Computed properties of In5AlN4AsP (Cm)

In5AlN4AsP was derived from In5AlN4P2 (Cm; itself made from InN by substitution) by replacing 50% of the P by As in an ordered pattern.

We optimised the atoms and lattice with plane-wave PBE in VASP, keeping the symmetry. For comparison we relaxed it with the machine-learned potential PET-MAD-S 1.6.

Computing times, on virtual CPUs of a shared server
Method | k-points | One run
PBE (VASP) | 8×8×4 | 3 min on 16 CPUs
SCAN (VASP) | 8×8×4 | 17 min on 8 CPUs
PET-MAD-S 1.6 | n/a | under 1 s on 1 CPU
One run is the wall time to compute the 12-atom cell from scratch, at fixed geometry with those k-points, plus any analysis of its bands, orbitals and charges, which differs between methods.

The density of states is a broadened average over interpolated bands, and can be 20% or more from the value at the Fermi level itself. The formation energy's elemental references include orthorhombic P.

Formation energy (eV/atom): PBE gives −0.039, PET-MAD-S 1.6 gives −0.222
Volume per atom (Å³): PBE gives 18.29, PET-MAD-S 1.6 gives 17.69
Bulk modulus (GPa): PET-MAD-S 1.6 gives 105
Density of states within 0.4 eV of E_F (states/eV per atom): PBE gives 0.07

It has no band gap in PBE.

At 0 K, PET-MAD-S 1.6 finds no imaginary vibration in a supercell of 24 atoms.

The crystal is monoclinic (Cm). Its primitive cell in extended XYZ format, in Å:
12
Lattice="0 -3.6506 0 6.9807 1.8253 0.0178 -2.4909 0 8.6041" pbc="T T T"
N -0.047 -1.825 1.61
N 4.613 -1.825 3.693
N 1.141 0 3.969
N -0.846 -1.825 6.482
Al 0.678 0 2.137
As 2.986 -1.825 6.886
P 2.783 0 1.021
In 0.712 -1.825 7.991
In 4.867 0 2.487
In 2.422 -1.825 4.293
In -0.779 0 5.243
In 4.461 0 7.975